Relaxed structures: Co2AgCu4

Films of Co2AgCu4 with (100) faces were cut to different thicknesses. Each has the bulk's composition, and bare surfaces. Indices refer to the conventional cell of the ordered crystal (C2/m). The in-plane lattice was held at the bulk's, and all atoms relaxed.

The (100) surface of Co2AgCu4 (C2/m), 5.3 Å film, spin-polarized, relaxed in PBE (GPAW):
7
Lattice="2.6074 0 0 0 6.4295 0 0 0 17.7788" pbc="T T F"
Cu 0 4.279 6.599
Cu 1.304 2.148 7.306
Co 0 0.178 8.184
Ag 1.304 4.265 8.889
Co 0 1.921 9.595
Cu 1.304 6.381 10.473
Cu 0 4.25 11.18

The (100) surface of Co2AgCu4 (C2/m), 10.5 Å film, spin-polarized, relaxed in PBE (GPAW):
14
Lattice="2.6074 0 0 0 6.4295 0 0 0 23.0456" pbc="T T F"
Cu 0 4.286 6.594
Cu 1.304 2.166 7.3
Co 0 0.198 8.167
Ag 1.304 4.302 8.886
Co 0 1.974 9.575
Cu 1.304 6.398 10.432
Cu 0 4.241 11.273
Cu 1.304 2.123 11.773
Cu 0 6.396 12.614
Co 1.304 4.39 13.471
Ag 0 2.062 14.16
Co 1.304 6.166 14.879
Cu 0 4.198 15.745
Cu 1.304 2.078 16.451

The (100) surface of Co2AgCu4 (C2/m), 15.8 Å film, spin-polarized, relaxed in PBE (GPAW):
21
Lattice="2.6074 0 0 0 6.4295 0 0 0 28.3124" pbc="T T F"
Cu 0 4.25 6.591
Cu 1.304 2.138 7.295
Co 0 0.172 8.164
Ag 1.304 4.281 8.882
Co 0 1.955 9.562
Cu 1.304 6.385 10.429
Cu 0 4.241 11.265
Cu 1.304 2.124 11.757
Cu 0 6.408 12.611
Co 1.304 4.399 13.453
Ag 0 2.1 14.156
Co 1.304 6.23 14.86
Cu 0 4.22 15.701
Cu 1.304 2.075 16.556
Cu 0 6.388 17.047
Cu 1.304 4.244 17.884
Co 0 2.245 18.75
Ag 1.304 6.347 19.43
Co 0 4.028 20.148
Cu 1.304 2.061 21.017
Cu 0 6.379 21.721
